BaHfGe2Cl (Cc)

The starting structure is that of La2C2Cl (C2/c), with La replaced by equal parts of Ba and Hf and C replaced by Ge in one ordered arrangement.

How was it computed?
We optimised the atoms and lattice with plane-wave PBEsol in GPAW, keeping the symmetry. For comparison we relaxed it with the machine-learned potential PET-OMat-S.

Computing times, on virtual CPUs of a shared server
Method | k-points | One run
PBEsol (GPAW) | 6×6×5 | 3.9 min on 8 CPUs
MS2 (GPAW) | 6×6×5 | 5.1 min on 8 CPUs
PET-OMat-S | n/a | under 1 s on 1 CPU
One run is the wall time to compute the 10-atom cell from scratch, at fixed geometry with those k-points, plus any analysis of its bands, orbitals and charges, which differs between methods.

The density of states is a broadened average over interpolated bands, and can be 20% or more from the value at the Fermi level itself.

What does the calculation predict?
Property | Method and value
Formation energy (eV/atom) | PBEsol gives −0.838, PET-OMat-S gives −0.808
Bulk modulus (GPa) | PET-OMat-S gives 33
Density of states within 0.4 eV of E_F (states/eV per atom) | PBEsol gives 0.39

What is known of its stability?
At 0 K, PET-OMat-S finds no imaginary vibration in a supercell of 80 atoms.

Where are the atoms?
data_BaHfGe2Cl
_symmetry_space_group_name_H-M 'Cc'
_symmetry_Int_Tables_number 9
_cell_length_a 16.274
_cell_length_b 5.374
_cell_length_c 6.048
_cell_angle_alpha 90
_cell_angle_beta 102.9
_cell_angle_gamma 90
loop_
_atom_site_label
_atom_site_fract_x
_atom_site_fract_y
_atom_site_fract_z
Cl1 0.4752 0.1014 0.1836
Ge1 0.3229 0.5636 0.2399
Ge2 0.229 0.2294 0.0031
Ba1 0.1251 0.2599 0.4463
Hf1 0.3478 0.0643 0.377